Relaxed structures: LiAg2Al

In LiAg2Al, every Al atom was replaced by Ga or Sb. Each began in the structure of LiAg2Al, and the atoms and the lattice relaxed within its symmetry.

LiAg2Ga (Fm-3m), relaxed in PBEsol (VASP):
{"group": "Fm-3m", "cell": {"a": 6.246}, "sites": [["Ag", "8c", 0.25, 0.25, 0.25], ["Ga", "4b", 0, 0, 0.5], ["Li", "4a", 0, 0, 0]]}

LiAg2Ga (Fm-3m), held on the lattice of LiAg2Al, relaxed in PBEsol (VASP):
{"group": "Fm-3m", "cell": {"a": 6.238}, "sites": [["Ag", "8c", 0.25, 0.25, 0.25], ["Ga", "4b", 0, 0, 0.5], ["Li", "4a", 0, 0, 0]]}
